Crystal record: LiAlPBr (R3m)

The starting structure is that of ZnS (F-43m), with Zn replaced by equal parts of Li and Al and S replaced by equal parts of P and Br in one ordered arrangement.

Structure relaxed by LDA in the program Quantum ESPRESSO. Also run on that structure: r2SCAN+rVV10 (VASP). Relaxed separately: the machine-learned potential PET-OMAD-S.

Computing times, on virtual CPUs of a shared server
Method | k-points | One run
LDA (Quantum ESPRESSO) | 11×11×11 | 2.1 min on 2 CPUs
r2SCAN+rVV10 (VASP) | 11×11×11 | not given
PET-OMAD-S | n/a | under 1 s on 1 CPU
One run is the wall time to compute the 4-atom cell from scratch, at fixed geometry with those k-points, plus any analysis of its bands, orbitals and charges, which differs between methods.

A machine-learned potential finds that this structure, once disturbed, distorts and gains at least 476 meV per atom. The density of states is a broadened average over interpolated bands, and can be 20% or more from the value at the Fermi level itself. The formation energy's elemental references include the Br2 molecule and orthorhombic P. The Fermi velocity is from interpolated bands, which at times puts it 10 to 20% too low.

Property | LDA | PET-OMAD-S | r2SCAN+rVV10
Formation energy (eV/atom) | −0.308 | −0.231 | n/a
Volume per atom (Å³) | 22.57 | 23.50 | n/a
Density of states at E_F (states/eV per atom) | 0.31 | n/a | 0.22
Mean Fermi velocity (10⁵ m/s) | 2.5 | n/a | 2.4

It has no band gap in LDA.

At 0 K, PET-OMAD-S finds almost no stiffness against one strain.

data_LiAlPBr
_symmetry_space_group_name_H-M 'R3m'
_symmetry_Int_Tables_number 160
_cell_length_a 4.107
_cell_length_b 4.107
_cell_length_c 18.547
_cell_angle_alpha 90
_cell_angle_beta 90
_cell_angle_gamma 120
loop_
_atom_site_label
_atom_site_fract_x
_atom_site_fract_y
_atom_site_fract_z
Li1 0 0 0.9735
Al1 0 0 0.5217
P1 0 0 0.637
Br1 0 0 0.1178